Sb3ScSe2S2Te2 (Cm)

Sb3ScSe2S2Te2 was derived from Sb3GaSe4Te2 (Cm; itself made from Sb2Se2Te by substitution) by replacing 50% of the Se by S in an ordered pattern, then replacing Ga by Sc.

Structure relaxed by r2SCAN+D3(BJ) in our DFT code. Also run on that structure: the hybrid HSE06+D3(BJ) (VASP). Relaxed separately: rVV10 (our DFT code).

Computing times, on virtual CPUs of a shared AMD EPYC server
Method | k-points | One run
r2SCAN+D3(BJ) (our DFT code) | 6×4×6 | 2.9 min on 1 CPU
rVV10 (our DFT code) | 6×4×6 | 2.1 min on 1 CPU
r2SCAN+D3(BJ)+SOC (our DFT code) | 6×4×6 | 4 min on 4 CPUs
TASK (GPAW) | 6×4×6 | not given
M05-2X (VASP) | 4×2×4 | not given
HSE06+D3(BJ) (VASP) | 4×2×4 | not given
One run is the wall time to compute the 10-atom cell from scratch, at fixed geometry with those k-points, plus any analysis of its bands, orbitals and charges, which differs between methods.

Spin-orbit coupling is left out of the properties listed below, though the crystal holds Sb and Te. The formation energy's elemental references include the S8 molecule.

The crystal is monoclinic (Cm). Its primitive cell in POSCAR format:
Sb3ScSe2S2Te2
1.0
0 3.9877 0
-0.7946 0 6.9851
9.7753 -1.9938 0.023
Sc S Se Sb Te
1 2 2 3 2
Direct
0.4181 0.7997 0.8361
0.9937 0.9691 0.9873
0.851 0.6178 0.702
0.3384 0.103 0.6768
0.5026 0.5165 0.0052
0.9088 0.3081 0.8176
0.6045 0.2019 0.2089
0.0913 0.7115 0.1825
0.189 0.4065 0.378
0.6901 0.895 0.3801

At 0 K, r2SCAN+D3(BJ) finds no imaginary vibration at the zone centre.

Property | Method and value
Band gap (eV) | r2SCAN+D3(BJ) gives 0.95, HSE06+D3(BJ) gives 1.17, rVV10 gives 0.71
Formation energy (eV/atom) | r2SCAN+D3(BJ) gives −0.690, rVV10 gives −0.623
Volume per atom (Å³) | r2SCAN+D3(BJ) gives 27.24, rVV10 gives 28.15
Harmonic-mean electron mass (m_e) | r2SCAN+D3(BJ) gives 0.283, rVV10 gives 0.221

In r2SCAN+D3(BJ) the gap is indirect. M05-2X typically makes a semiconductor's gap 2.1 eV too wide. The hybrid M05-2X in the program VASP disagrees on the band gap, giving 3.00 eV.